AuGaBr4 (Cmmm)

This crystal was derived from AuGaF4 (Cmmm; itself made from MgF2 by substitution) by replacing F by Br.

We optimised the atoms and lattice with plane-wave PBE+D3(BJ) in VASP, keeping the symmetry.

Computing times, on virtual CPUs of a shared server
Method | k-points | One run
PBE+D3(BJ) (VASP) | 5×5×9 | 2.2 min on 1 CPU
r2SCAN+rVV10 (VASP) | 5×5×9 | 4.8 min on 2 CPUs
One run is the wall time to compute the 6-atom cell from scratch, at fixed geometry with those k-points, plus any analysis of its bands, orbitals and charges, which differs between methods.

A machine-learned potential finds that this structure, once disturbed, distorts and gains at least 83 meV per atom. The density of states is a broadened average over interpolated bands, and can be 20% or more from the value at the Fermi level itself. The formation energy's elemental references include the Br2 molecule.

The crystal is orthorhombic (Cmmm). Its primitive cell in POSCAR format:
AuGaBr4
1.0
4.4248 -4.891 0
4.4248 4.891 0
0 0 3.8666
Br Ga Au
4 1 1
Direct
0.3179 0.6821 0
0.791 0.791 0.5
0.6821 0.3179 0
0.209 0.209 0.5
0.5 0.5 0.5
0 0 0

At 0 K, local-orbital LDA in the program SIESTA finds it unstable, with imaginary vibration at the zone centre (down to 35i cm⁻¹).

Property | PBE+D3(BJ)
Formation energy (eV/atom) | −0.568
Volume per atom (Å³) | 27.89
Density of states at E_F (states/eV per atom) | 0.19

It has no band gap in PBE+D3(BJ), and the states at the Fermi level are mainly Br p and Au d. Local-orbital LDA in the program SIESTA disagrees on the formation energy, giving −0.820 eV/atom.